Relaxed structures: Ir2Zn11

In Ir2Zn11, one Ir atom in 4 was replaced by Fe, Ni or Ru. All runs used one cell of 26 atoms, in which the atoms and the lattice relaxed.

Ir2Zn11 (I-43m), relaxed in PBEsol (VASP):
{"group": "I-43m", "cell": {"a": 8.989}, "sites": [["Ir", "8c", 0.1734, 0.1734, 0.8266], ["Zn", "8c", 0.1062, 0.1062, 0.1062], ["Zn", "12e", 0, 0, 0.3566], ["Zn", "24g", 0.0413, 0.3091, 0.3091]]}

Fe substituting for Ir in Ir2Zn11 (I-43m), 1 in 4, spin-polarized, relaxed in PBEsol (VASP):
{"group": "R3m", "cell": {"a": 12.67, "c": 7.744}, "sites": [["Fe", "3a", 0, 0, 0.6614], ["Ir", "9b", 0.2175, 0.435, 0.7816], ["Zn", "3a", 0, 0, 0.2021], ["Zn", "9b", 0.0715, 0.1431, 0.9243], ["Zn", "9b", 0.0978, 0.5489, 0.9077], ["Zn", "9b", 0.1022, 0.5511, 0.2798], ["Zn", "9b", 0.1681, 0.0841, 0.4415], ["Zn", "9b", 0.2152, 0.4303, 0.4257], ["Zn", "18c", 0.0091, 0.3711, 0.6424]]}

Ni substituting for Ir in Ir2Zn11 (I-43m), 1 in 4, relaxed in PBEsol (VASP):
{"group": "R3m", "cell": {"a": 12.615, "c": 7.777}, "sites": [["Ir", "9b", 0.217, 0.434, 0.7821], ["Ni", "3a", 0, 0, 0.6602], ["Zn", "3a", 0, 0, 0.1984], ["Zn", "9b", 0.0719, 0.1439, 0.9246], ["Zn", "9b", 0.0972, 0.5486, 0.9076], ["Zn", "9b", 0.1028, 0.5514, 0.2792], ["Zn", "9b", 0.1687, 0.0844, 0.4412], ["Zn", "9b", 0.2156, 0.4312, 0.4264], ["Zn", "18c", 0.0088, 0.3701, 0.643]]}

Ru substituting for Ir in Ir2Zn11 (I-43m), 1 in 4, relaxed in PBEsol (VASP):
{"group": "R3m", "cell": {"a": 12.746, "c": 7.747}, "sites": [["Ir", "9b", 0.2181, 0.4362, 0.7819], ["Ru", "3a", 0, 0, 0.6535], ["Zn", "3a", 0, 0, 0.218], ["Zn", "9b", 0.0701, 0.1401, 0.9282], ["Zn", "9b", 0.0964, 0.5482, 0.9047], ["Zn", "9b", 0.1002, 0.5501, 0.2822], ["Zn", "9b", 0.1779, 0.089, 0.4411], ["Zn", "9b", 0.2146, 0.4293, 0.4277], ["Zn", "18c", 0.011, 0.3724, 0.6386]]}
